Monoclinic Ag4FeNi3O8 from first principles

The starting structure is that of Li4Cr3FeO8 (R-3m), with Cr replaced by Ni, and Li replaced by Ag.

VASP relaxed the atoms and the lattice in PBE+U, with PBE PAW potentials (O, Fe_pv, Ni_pv, Ag), a 520 eV cutoff, Gaussian smearing of 0.05 eV, U = 5.3 eV on Fe d, U = 6.2 eV on Ni d and 5×5×5 k-points along the computed cell's own vectors. r2SCAN was run once at that geometry, with no U, from the same starting spins. The spins are collinear and spin–orbit coupling is left out, so no moment has an orbital part. An atom's moment is the part within a sphere round it, so the atoms' moments needn't add up to the cell's. In a test, such moments on V to Ni lay typically 0.2 to 0.4 μB from measured ordered moments. In a test, a search of spin orders like the one below ended with antiparallel spins for three in four known antiferromagnets, and with parallel ones for seven in eight ferromagnets.

Computing times, on virtual CPUs of a shared server
Method | k-points | Work | Runs | Total CPU time
PBE+U (VASP) | 5×5×5 | 1 cell of 16 atoms, relaxed | 45 | 27 h
r2SCAN (VASP) | 5×5×5 | 1 cell of 16 atoms, fixed geometry | 1 | 1.9 h
A total includes any relaxation, mostly from another method's geometry, and further runs for band edges, spin states, other properties or references, whose cells and meshes can differ.

A machine-learned potential finds that the relaxed structure, once disturbed, distorts and gains about 102 meV per atom or more. In a metal, r2SCAN tends to overstate moments. The PBE+U formation energy is against the pure elements, each relaxed by the same method but with no U on Fe or Ni. It includes the fitted corrections of Wang et al. (2021) that the Materials Project uses: −0.687 eV for each O, −2.256 eV for each Fe and −2.541 eV for each Ni. In a test on known compounds, such values lay typically 0.05 eV per atom from measured enthalpies, and over 0.18 in one case of ten. It doesn't show whether the crystal is stable against other compounds.

Net spin moment of the 16-atom cell: PBE+U gives 3.25 μB, r2SCAN gives 3.28 μB
Formation energy: PBE+U gives −0.928 eV/atom
Volume: PBE+U gives 12.20 Å³ per atom

In PBE+U the state given has antiparallel spins that don't cancel, and no gap or one of under 0.1 eV. Its spins started with sizes of 5 μB on Fe and 3 μB on Ni. The crystal was first relaxed from a start with parallel spins, and two other patterns of signs were then tried at that geometry. The lower lay 10 meV per atom of Fe or Ni below the first state, so it was relaxed in its turn and is the one given. The first had parallel spins, with a net moment of 8.00 μB for this cell. An order that wasn't tried may lie lower. The relaxation kept the symmetry of the atoms and their starting spins. Any distortions of under 0.02 Å were then averaged out. The crystal started in the space group R-3m and ended in C2/m. That change may belong to this one state at 0 K, and need not be seen in a sample.

The crystal is monoclinic, C2/m (No. 12), with a = 10.575 Å, b = 6.010 Å, c = 7.124 Å, β = 120.4°. These and the sites are of the conventional cell, and the computed one has 16 atoms.

Element | Site | Position | Spin moment in PBE+U (μB) | Spin moment in r2SCAN (μB)
O | 4i | 0.3887, 0, 0.1666 | 0.08 | 0.03
O | 8j | 0.1382, 0.2470, 0.1680 | 0.01 | 0.04
O | 4i | 0.1099, 0, 0.8329 | 0.14 | 0.10
Fe | 2a | 0, 0, 0 | 4.19 | 3.92
Ni | 2b | 0, 1/2, 0 | 1.62 | 1.28
Ni | 4e | 1/4, 1/4, 0 | −1.59 | −1.25
Ag | 4f | 1/4, 1/4, 1/2 | −0.02 | 0.00
Ag | 2d | 0, 1/2, 1/2 | 0.02 | 0.02
Ag | 2c | 0, 0, 1/2 | 0.04 | 0.03